Computed properties of Zn3CdO4 (P-43m)

Zn3CdO4 was modelled from ZnO (F-43m) by replacing 25% of the Zn by Cd in an ordered pattern.

VASP relaxed the cell in PBE, with PBE PAW potentials (O, Zn, Cd), a 520 eV cutoff, Gaussian smearing of 0.02 eV. That geometry also served for the hybrid HSE06 (VASP) and r2SCAN (VASP). A copy was also relaxed with the machine-learned potential MACE-MPA-0+D3(BJ).

Computing times, on virtual CPUs of a shared server
Method | k-points | One run
PBE (VASP) | 6×6×6 | 2.4 min on 1 CPU
r2SCAN (VASP) | 6×6×6 | 9.8 min on 1 CPU
HSE06 (VASP) | 3×3×3 | 16 min on 1 CPU
MACE-MPA-0+D3(BJ) | n/a | under 1 s on 1 CPU
One run is the wall time to compute the 8-atom cell from scratch, at fixed geometry with those k-points, plus any analysis of its bands, orbitals and charges, which differs between methods.

Property | Method and value
Band gap (eV) | PBE gives 0.29, HSE06 gives 1.83, r2SCAN gives 0.69
Formation energy (eV/atom) | PBE gives −1.301, MACE-MPA-0+D3(BJ) gives −1.446
Volume per atom (Å³) | PBE gives 13.45, MACE-MPA-0+D3(BJ) gives 13.14
Bulk modulus (GPa) | PBE gives 118, MACE-MPA-0+D3(BJ) gives 123
Harmonic-mean electron mass (m_e) | r2SCAN gives 0.124
Harmonic-mean hole mass (m_e) | r2SCAN gives 0.38

The PBE gap is so narrow that the bands may be crossed or inverted. Local-orbital AM05 in the program SIESTA disagrees on the bulk modulus, giving 159 GPa.

At 0 K, PBE finds no imaginary vibration at the zone centre. Its PBE energy of mixing from ZnO and CdO in the F-43m structure is +23 meV/atom.

The crystal is cubic (P-43m). Its primitive cell in extended XYZ format, in Å:
8
Lattice="0 4.7563 0 0 0 4.7563 4.7563 0 0" pbc="T T T"
O 1.271 1.271 1.271
O 3.486 1.271 3.486
O 3.486 3.486 1.271
O 1.271 3.486 3.486
Cd 0 0 0
Zn 2.378 0 2.378
Zn 2.378 2.378 0
Zn 0 2.378 2.378

Zn has 4 O at 2.02 Å; Cd has 4 O at 2.20 Å.